CsSrSb (P4/nmm)

The starting structure is a calculated one, made by putting other elements into a structure from the Materials Project or the Crystallography Open Database and relaxing it with the learned potential PET-OMat.

The geometry is from r2SCAN (VASP, 520 eV cutoff) under symmetry constraints. Values from the hybrid HSE06 (VASP) follow a separate relaxation.

Computing times, on virtual CPUs of a shared AMD EPYC server
Method | k-points | One run
r2SCAN (VASP) | 5×5×3 | not given
SCAN (GPAW) | 5×5×3 | 7.2 min on 2 CPUs
TASK (GPAW) | 5×5×3 | 5 min on 2 CPUs
DD-RSH-CAM (VASP) | 3×3×2 | not given
HSE06 (VASP) | 3×3×2 | not given
One run is the wall time to compute the 6-atom cell from scratch, at fixed geometry with those k-points, plus any analysis of its bands, orbitals and charges, which differs between methods. One run of DD-RSH-CAM (VASP) leaves out the run for its permittivity. Semilocal runs correct the energies, forces and stresses of HSE06 (VASP) for a coarse k-mesh, and a single run's time leaves them out.

Spin-orbit coupling is left out of the properties listed below, though the crystal holds Sb. For the thermal conductivity, force constants were fitted to randomly displaced supercells, with k-meshes of their own, for the phonons' Boltzmann equation with three-phonon, four-phonon and isotope scattering. The crystal is perfect, ordered and at its 0 K volume, and conduction and scattering by electrons are left out. With r2SCAN or PBEsol, half of about 90 measured crystals came within a fifth and nine in ten within a factor of 2, not counting the softest and most anharmonic, for which no value is given. Heat that tunnels between modes is added, by Wigner's formula. Where no program gave Born charges under r2SCAN, PBEsol's were used, which in eleven tests changed a value by up to 4%. Where vibrations are sensitive to thermal motion, as here, PBEsol has typically come out a sixth too low. A learned potential lacks long-range dipole forces, and is typically 10 to 25% from DFT. The HSE06 k-mesh is coarse, which can put its gap about 0.05 eV off.

The crystal is tetragonal (P4/nmm). Its primitive cell in extended XYZ format, in Å:
6
Lattice="5.7279 0 0 0 5.7279 0 0 0 8.8883" pbc="T T T"
Sr 0 0 0
Sr 2.864 2.864 0
Sb 2.864 0 7.175
Sb 0 2.864 1.714
Cs 2.864 0 3.292
Cs 0 2.864 5.596

Property | r2SCAN | HSE06
Band gap (eV) | 1.74 | 1.87
Formation energy (eV/atom) | −1.003 | −0.909
Volume per atom (Å³) | 48.60 | 48.52
Mean lattice thermal conductivity at 300 K (W/(m K)) | 0.92 | n/a

In r2SCAN the valence edge is mainly Sb p; the conduction edge is mainly Sb s and Cs s. TASK in the program GPAW disagrees on the band gap, giving 3.07 eV. LDA in the program Quantum ESPRESSO disagrees on the volume per atom, giving 43.72 Å³.

At 0 K, r2SCAN finds no imaginary vibration at the zone centre.